Computed properties of Cd3MoN4 (Pmn21)

This crystal was derived from Zn3MoN4 (Pmn21) by replacing Zn by Cd.

How was it computed?
The geometry is from r2SCAN (our DFT code, 500 eV cutoff) under symmetry constraints. Single-point runs followed with the hybrid HSE06 (VASP). Values from PBEsol (our DFT code) follow a separate relaxation.

Computing times, on virtual CPUs of a shared AMD EPYC server
Method | k-points | One run
r2SCAN (our DFT code) | 5×6×6 | 3.6 min on 1 CPU
PBEsol (our DFT code) | 5×6×6 | 2.8 min on 1 CPU
r2SCAN+rVV10 (our DFT code) | 5×6×6 | 92 s on 2 CPUs
HSE06 (VASP) | 3×3×3 | not given
HISS (our DFT code) | 5×6×6 | 96 s on 16 CPUs
One run is the wall time to compute the 16-atom cell from scratch, at fixed geometry with those k-points, plus any analysis of its bands, orbitals and charges, which differs between methods.

Where are the atoms?
The crystal is orthorhombic (Pmn21). Its primitive cell in POSCAR format:
Cd3MoN4
1.0
6.9811 0 0
0 6.0684 0
0 0 5.7523
N Cd Mo
8 6 2
Direct
0 0.8848 0.3905
0.5 0.1152 0.8905
0 0.1748 0.8208
0.5 0.8252 0.3208
0.221 0.3187 0.3923
0.279 0.6813 0.8923
0.779 0.3187 0.3923
0.721 0.6813 0.8923
0 0.8398 0.9998
0.5 0.1602 0.4998
0.2474 0.6716 0.5026
0.2526 0.3284 0.0026
0.7526 0.6716 0.5026
0.7474 0.3284 0.0026
0 0.1739 0.4998
0.5 0.8261 0.9998

What does the calculation predict?
Property | r2SCAN | HSE06 | PBEsol
Band gap (eV) | 1.68 | 2.45 | 1.36
Formation energy (eV/atom) | −0.055 | n/a | 0.037
Volume per atom (Å³) | 15.23 | n/a | 14.94
Bulk modulus (GPa) | n/a | n/a | 127
Harmonic-mean electron mass (m_e) | 1.121 | n/a | n/a

In r2SCAN the gap is nearly direct; the valence edge is mainly N p; the conduction edge is mainly Cd s and N s. The hybrid HISS in our DFT code disagrees on the band gap, giving 3.07 eV.

What is known of its stability?
At 0 K, r2SCAN finds no imaginary vibration at the zone centre.